Relaxed structures: Ga8P5Sb3

One point defect at a time was put into Ga8P5Sb3: Ga-on-P antisite (site 4 of 5); Ga vacancy (site 5 of 8); P-on-Ga antisite (site 7 of 8). The perfect cell has 32 atoms. Its lattice was held, and the atoms relaxed.

Ga8P5Sb3 (Pm), relaxed in r2SCAN:
{"group": "Pm", "cell": {"a": 6.614, "b": 4.019, "c": 13.95, "beta": 90.02}, "sites": [["Ga", "1a", 0.0139, 0, 0.6784], ["Ga", "1a", 0.5098, 0, 0.8277], ["Ga", "1a", 0.5163, 0, 0.3478], ["Ga", "1a", 0.9778, 0, 0.1798], ["Ga", "1b", 0.0138, 0.5, 0.9042], ["Ga", "1b", 0.0157, 0.5, 0.4104], ["Ga", "1b", 0.4735, 0.5, 0.5864], ["Ga", "1b", 0.4773, 0.5, 0.0654], ["P", "1a", 0.3726, 0, 0.6689], ["P", "1a", 0.8781, 0, 0.8337], ["P", "1a", 0.8789, 0, 0.3405], ["P", "1b", 0.3772, 0.5, 0.9024], ["P", "1b", 0.3792, 0.5, 0.421], ["Sb", "1a", 0.3688, 0, 0.1703], ["Sb", "1b", 0.8676, 0.5, 0.0784], ["Sb", "1b", 0.8716, 0.5, 0.5848]]}

Ga8P5Sb3 (Pm), relaxed in PBEsol:
{"group": "Pm", "cell": {"a": 6.583, "b": 4.005, "c": 13.933, "beta": 90.02}, "sites": [["Ga", "1a", 0.0137, 0, 0.6786], ["Ga", "1a", 0.5101, 0, 0.8275], ["Ga", "1a", 0.5166, 0, 0.3485], ["Ga", "1a", 0.9769, 0, 0.1805], ["Ga", "1b", 0.0141, 0.5, 0.9036], ["Ga", "1b", 0.0164, 0.5, 0.4104], ["Ga", "1b", 0.4721, 0.5, 0.5864], ["Ga", "1b", 0.476, 0.5, 0.0646], ["P", "1a", 0.3729, 0, 0.669], ["P", "1a", 0.8779, 0, 0.8339], ["P", "1a", 0.8794, 0, 0.3411], ["P", "1b", 0.3775, 0.5, 0.9017], ["P", "1b", 0.3798, 0.5, 0.421], ["Sb", "1a", 0.3694, 0, 0.1709], ["Sb", "1b", 0.8678, 0.5, 0.0779], ["Sb", "1b", 0.8713, 0.5, 0.5845]]}

A neutral Ga-on-P antisite (site 4 of 5) in Ga8P5Sb3 (Pm), 32-atom cell, relaxed in r2SCAN:
32
Lattice="-6.6135 4.0193 -0.0009 6.6135 4.0193 0.0009 -0.0019 4.0193 -13.9503" pbc="T T T"
Ga 0.116 6.012 -12.584
P 2.518 6.024 -12.589
Ga 0.116 10.066 -12.584
P 2.518 10.053 -12.589
P -0.8 4.019 -11.594
P -0.796 8.039 -11.645
Ga -3.229 8.039 -11.54
Ga 3.382 8.039 -11.542
Ga 0.097 8.039 -9.484
Ga 0.081 4.019 -9.425
P -4.162 8.039 -9.342
P 2.458 8.039 -9.337
Ga -3.502 6.037 -8.184
Ga 3.111 6.021 -8.183
Sb 5.741 6.007 -8.13
Sb -0.873 6.05 -8.131
P -4.17 6.035 -5.905
P 2.443 6.023 -5.904
Ga 0.079 1.982 -5.691
Ga 0.079 6.056 -5.691
Ga -3.266 4.019 -4.982
Ga 3.374 4.019 -4.877
Ga -0.89 4.019 -4.759
P -0.834 8.039 -4.752
Ga -0.041 4.019 -2.531
Ga -0.16 8.039 -2.518
Sb -4.177 4.019 -2.431
Sb 2.517 4.019 -2.346
Sb -0.828 2.033 -1.063
Sb -0.828 6.006 -1.063
Ga -3.411 5.991 -0.906
Ga 3.203 6.066 -0.905

A neutral Ga-on-P antisite (site 4 of 5) in Ga8P5Sb3 (Pm), 32-atom cell, relaxed in PBEsol:
32
Lattice="-6.5827 4.005 -0.001 6.5827 4.005 0.001 -0.0021 4.005 -13.9325" pbc="T T T"
Ga 0.118 5.988 -12.559
P 2.509 6.002 -12.568
Ga 0.118 10.032 -12.559
P 2.509 10.018 -12.568
P -0.797 4.005 -11.576
P -0.793 8.01 -11.636
Ga -3.211 8.01 -11.526
Ga 3.369 8.01 -11.528
Ga 0.094 8.01 -9.477
Ga 0.078 4.005 -9.408
P -4.14 8.01 -9.334
P 2.449 8.01 -9.329
Ga -3.49 6.015 -8.178
Ga 3.093 6 -8.177
Sb -0.867 6.033 -8.108
Sb 5.715 5.982 -8.107
P -4.148 6.016 -5.901
P 2.434 5.999 -5.9
Ga 0.082 1.98 -5.67
Ga 0.082 6.03 -5.67
Ga -3.258 4.005 -4.983
Ga 3.363 4.005 -4.882
Ga -0.892 4.005 -4.764
P -0.827 8.01 -4.752
Ga -0.039 4.005 -2.541
Ga -0.18 8.01 -2.516
Sb -4.166 4.005 -2.441
Sb 2.518 4.005 -2.351
Sb -0.819 2.033 -1.054
Sb -0.819 5.977 -1.054
Ga -3.402 5.964 -0.902
Ga 3.181 6.051 -0.901

A neutral Ga vacancy (site 5 of 8) in Ga8P5Sb3 (Pm), 32-atom cell, relaxed in r2SCAN:
31
Lattice="-6.6135 4.0193 -0.0009 6.6135 4.0193 0.0009 -0.0019 4.0193 -13.9503" pbc="T T T"
Ga 0.092 6.027 -12.623
P 2.5 6.02 -12.586
Ga 0.092 10.05 -12.623
P 2.5 10.057 -12.586
P -0.819 4.019 -11.627
P -0.818 8.039 -11.626
Ga -3.258 8.039 -11.508
Ga 3.359 8.039 -11.522
Ga 0.093 4.019 -9.471
Ga 0.095 8.039 -9.467
P -4.169 8.039 -9.305
P 2.451 8.039 -9.301
Ga -3.565 6.032 -8.065
Sb -0.909 6.028 -8.103
Ga 3.049 6.025 -8.064
Sb 5.705 6.03 -8.102
P -4.113 5.976 -5.78
P 2.501 6.082 -5.779
Ga 0.138 2.07 -5.67
Ga 0.138 5.969 -5.67
Ga 3.35 4.019 -4.956
P -0.833 8.039 -4.795
P -0.878 4.019 -4.737
Sb -3.994 4.019 -2.729
Ga -0.089 4.019 -2.59
Ga -0.013 8.039 -2.603
Sb 2.509 4.019 -2.379
Sb -0.858 2.002 -1.116
Sb -0.858 6.037 -1.116
Ga -3.476 5.909 -0.921
Ga 3.138 6.149 -0.92

A neutral Ga vacancy (site 5 of 8) in Ga8P5Sb3 (Pm), 32-atom cell, relaxed in PBEsol:
31
Lattice="-6.5827 4.005 -0.001 6.5827 4.005 0.001 -0.0021 4.005 -13.9325" pbc="T T T"
Ga 0.106 6.007 -12.608
P 2.508 5.984 -12.594
Ga 0.106 10.013 -12.608
P 2.508 10.036 -12.594
P -0.807 4.005 -11.615
P -0.807 8.01 -11.605
Ga -3.237 8.01 -11.475
Ga 3.351 8.01 -11.529
Ga 0.085 4.005 -9.45
Ga 0.09 8.01 -9.44
P -4.148 8.01 -9.255
P 2.442 8.01 -9.288
Sb -0.92 6.003 -8.061
Sb 5.663 6.012 -8.06
Ga -3.575 5.996 -8.01
Ga 3.008 6.019 -8.009
P -4.109 5.908 -5.694
P 2.474 6.107 -5.693
Ga 0.114 2.084 -5.622
Ga 0.114 5.926 -5.622
Ga 3.304 4.005 -4.954
P -0.857 8.01 -4.802
P -1.002 4.005 -4.714
Sb -3.914 4.005 -2.944
Ga -0.049 4.005 -2.623
Ga 0.019 8.01 -2.629
Sb 2.53 4.005 -2.371
Sb -0.822 1.999 -1.127
Sb -0.822 6.011 -1.127
Ga -3.446 5.829 -0.971
Ga 3.136 6.186 -0.97

A neutral P-on-Ga antisite (site 7 of 8) in Ga8P5Sb3 (Pm), 32-atom cell, relaxed in r2SCAN:
32
Lattice="-6.6135 4.0193 -0.0009 6.6135 4.0193 0.0009 -0.0019 4.0193 -13.9503" pbc="T T T"
Ga -0.022 6.029 -12.623
P 2.422 6.029 -12.595
Ga 0.147 10.048 -12.465
P 2.471 10.048 -12.31
P -0.856 4.015 -11.61
P -0.856 8.043 -11.61
Ga 3.326 8.019 -11.482
Ga -3.288 8.059 -11.483
Ga 0.085 4.03 -9.46
Ga 0.085 8.028 -9.46
P 2.446 7.996 -9.286
P -4.167 8.081 -9.287
Ga -3.499 6.029 -8.243
Sb -0.866 6.029 -8.158
Sb 5.753 6.029 -8.17
Ga 3.119 6.029 -8.126
P -4.094 6.029 -5.947
Ga 0.126 2.01 -5.758
P 2.531 6.029 -5.836
Ga 0.13 6.029 -5.749
Ga 3.458 3.988 -4.937
Ga -3.155 4.051 -4.938
P -0.766 4.024 -4.775
P -0.766 8.034 -4.775
Sb 2.496 3.954 -2.475
Sb -4.118 4.084 -2.476
Ga -0.129 4.05 -2.531
Ga -0.129 8.007 -2.531
Sb -0.973 2.01 -1.184
P 3.064 6.029 -1.053
Sb -0.754 6.029 -1.015
Ga -3.359 6.029 -0.858

A neutral P-on-Ga antisite (site 7 of 8) in Ga8P5Sb3 (Pm), 32-atom cell, relaxed in PBEsol:
32
Lattice="-6.5827 4.005 -0.001 6.5827 4.005 0.001 -0.0021 4.005 -13.9325" pbc="T T T"
Ga -0.011 6.007 -12.615
P 2.423 6.007 -12.595
Ga 0.166 10.012 -12.474
P 2.52 10.012 -12.371
P -0.825 3.994 -11.598
P -0.825 8.021 -11.598
Ga 3.341 7.968 -11.484
Ga -3.242 8.052 -11.485
Ga 0.092 4.015 -9.445
Ga 0.092 8 -9.445
P -4.134 8.044 -9.3
P 2.448 7.976 -9.299
Ga -3.478 6.007 -8.235
Sb 5.732 6.007 -8.152
Sb -0.851 6.007 -8.134
Ga 3.103 6.007 -8.126
P -4.078 6.007 -5.947
P 2.519 6.007 -5.836
Ga 0.124 2.002 -5.74
Ga 0.132 6.007 -5.718
Ga -3.149 4.039 -4.928
Ga 3.433 3.971 -4.927
P -0.77 4.005 -4.765
P -0.77 8.01 -4.765
Sb 2.468 3.935 -2.465
Ga -0.153 3.999 -2.519
Sb -4.115 4.075 -2.466
Ga -0.153 8.016 -2.519
Sb -1.062 2.002 -1.141
Sb -0.724 6.007 -1.027
Ga -3.328 6.007 -0.875
P 2.933 6.007 -0.925
